Relaxed structures: Mo3ReS4Se4

Hydrostatic pressure was applied to Mo3ReS4Se4. The atoms and the lattice relaxed at each pressure.

Mo3ReS4Se4 (P3m1), spin-polarized, unstable to distortion according to a learned potential, relaxed in PBE+D3(BJ) (GPAW):
{"group": "P3m1", "cell": {"a": 3.197, "c": 24.75}, "sites": [["Mo", "1a", 0, 0, 0.1246], ["Mo", "1c", "2/3", "1/3", 0.3743], ["Mo", "1c", "2/3", "1/3", 0.8734], ["Re", "1a", 0, 0, 0.6343], ["S", "1a", 0, 0, 0.8107], ["S", "1a", 0, 0, 0.9361], ["S", "1c", "2/3", "1/3", 0.1867], ["S", "1c", "2/3", "1/3", 0.6942], ["Se", "1a", 0, 0, 0.3054], ["Se", "1a", 0, 0, 0.4432], ["Se", "1c", "2/3", "1/3", 0.0553], ["Se", "1c", "2/3", "1/3", 0.5619]]}

Mo3ReS4Se4 (P3m1), at 1 GPa, spin-polarized, relaxed in PBE+D3(BJ) (GPAW):
{"group": "P3m1", "cell": {"a": 3.186, "c": 24.472}, "sites": [["Mo", "1a", 0, 0, 0.1245], ["Mo", "1c", "2/3", "1/3", 0.3742], ["Mo", "1c", "2/3", "1/3", 0.8735], ["Re", "1a", 0, 0, 0.6344], ["S", "1a", 0, 0, 0.81], ["S", "1a", 0, 0, 0.9369], ["S", "1c", "2/3", "1/3", 0.1874], ["S", "1c", "2/3", "1/3", 0.6952], ["Se", "1a", 0, 0, 0.3045], ["Se", "1a", 0, 0, 0.4439], ["Se", "1c", "2/3", "1/3", 0.0544], ["Se", "1c", "2/3", "1/3", 0.5611]]}

Mo3ReS4Se4 (P3m1), at 2 GPa, spin-polarized, relaxed in PBE+D3(BJ) (GPAW):
{"group": "P3m1", "cell": {"a": 3.176, "c": 24.254}, "sites": [["Mo", "1a", 0, 0, 0.1244], ["Mo", "1c", "2/3", "1/3", 0.3741], ["Mo", "1c", "2/3", "1/3", 0.8736], ["Re", "1a", 0, 0, 0.6346], ["S", "1a", 0, 0, 0.8095], ["S", "1a", 0, 0, 0.9376], ["S", "1c", "2/3", "1/3", 0.1879], ["S", "1c", "2/3", "1/3", 0.6961], ["Se", "1a", 0, 0, 0.3036], ["Se", "1a", 0, 0, 0.4445], ["Se", "1c", "2/3", "1/3", 0.0536], ["Se", "1c", "2/3", "1/3", 0.5605]]}

Mo3ReS4Se4 (P3m1), at 4 GPa, spin-polarized, relaxed in PBE+D3(BJ) (GPAW):
{"group": "P3m1", "cell": {"a": 3.157, "c": 23.914}, "sites": [["Mo", "1a", 0, 0, 0.1243], ["Mo", "1c", "2/3", "1/3", 0.3739], ["Mo", "1c", "2/3", "1/3", 0.8737], ["Re", "1a", 0, 0, 0.6348], ["S", "1a", 0, 0, 0.8086], ["S", "1a", 0, 0, 0.9387], ["S", "1c", "2/3", "1/3", 0.1888], ["S", "1c", "2/3", "1/3", 0.6974], ["Se", "1a", 0, 0, 0.3024], ["Se", "1a", 0, 0, 0.4454], ["Se", "1c", "2/3", "1/3", 0.0524], ["Se", "1c", "2/3", "1/3", 0.5596]]}
